Relaxed structures: TaNbO5

One point defect at a time was put into TaNbO5: O vacancy (site 3 of 4); Nb vacancy. The perfect cell has 28 atoms. Its lattice was held, and the atoms relaxed.

TaNbO5 (C2/m), relaxed in PBE (VASP):
{"group": "C2/m", "cell": {"a": 8.926, "b": 6.737, "c": 8.607, "beta": 95.94}, "sites": [["Nb", "4i", 0.0695, 0.5, 0.3428], ["O", "4i", 0.1384, 0, 0.0471], ["O", "4i", 0.1392, 0.5, 0.5489], ["O", "4i", 0.2461, 0, 0.7493], ["O", "8j", 0.005, 0.2479, 0.2563], ["Ta", "4i", 0.0541, 0, 0.838]]}

A neutral O vacancy (site 3 of 4) in TaNbO5 (C2/m), 28-atom cell, spin-polarized, relaxed in PBE (VASP):
27
Lattice="0 6.7367 0 -8.9231 0 0.2127 3.7749 3.3684 8.4729" pbc="T T T"
O -3.264 3.263 0.214
O -7.516 6.632 0.694
Ta -5.015 3.263 1.329
Ta -0.382 6.632 1.648
O -4.503 1.488 1.905
O -4.503 5.039 1.905
O 0.192 1.544 2.365
O 0.192 4.983 2.365
O -6.525 3.263 2.545
O -2.065 6.632 2.645
Nb -3.943 6.632 2.7
Nb 0.634 3.263 3.08
O -1.473 3.263 3.738
O -4.762 6.632 4.41
O 0.876 3.263 4.87
Nb -1.231 3.263 5.528
O 1.468 6.632 5.963
Nb -5.577 6.632 6.121
O -0.788 4.983 6.243
O -0.788 8.281 6.243
O -2.995 3.263 6.275
O -5.016 5.04 6.917
O -5.016 8.224 6.917
Ta -0.215 6.632 6.961
Ta -4.505 3.263 7.492
O -2.004 6.632 8.127
O 2.667 10 8.394

A neutral Nb vacancy in TaNbO5 (C2/m), 28-atom cell, spin-polarized, relaxed in PBE (VASP) (doubtful: the result may have an error that comes from the set-up or the analysis):
27
Lattice="0 6.7367 0 -8.9231 0 0.2127 3.7749 3.3684 8.4729" pbc="T T T"
O -3.325 3.338 0.201
O -7.606 6.428 0.254
Ta -0.137 6.702 1.326
Ta -4.867 3.31 1.608
O 0.199 4.963 2.144
O 0.386 1.562 2.191
O -4.325 1.636 2.307
O -4.324 4.994 2.302
O -1.837 6.652 2.361
O -6.497 3.344 2.607
Nb -3.576 6.676 2.947
Nb 0.595 3.322 2.982
O -1.486 3.21 3.609
O -3.444 6.661 4.666
O 0.741 3.395 4.784
Nb -1.338 3.292 5.425
O -3.129 3.455 5.941
O -5.803 4.944 6.037
O 1.392 6.414 5.96
O -0.877 8.319 6.231
O -0.896 4.986 6.292
O -5.389 8.514 6.47
O 2.242 5.638 6.656
Ta -4.805 3.313 7.037
Ta -0.56 6.659 7.103
O 2.669 3.666 8.23
O -2.029 6.628 8.369
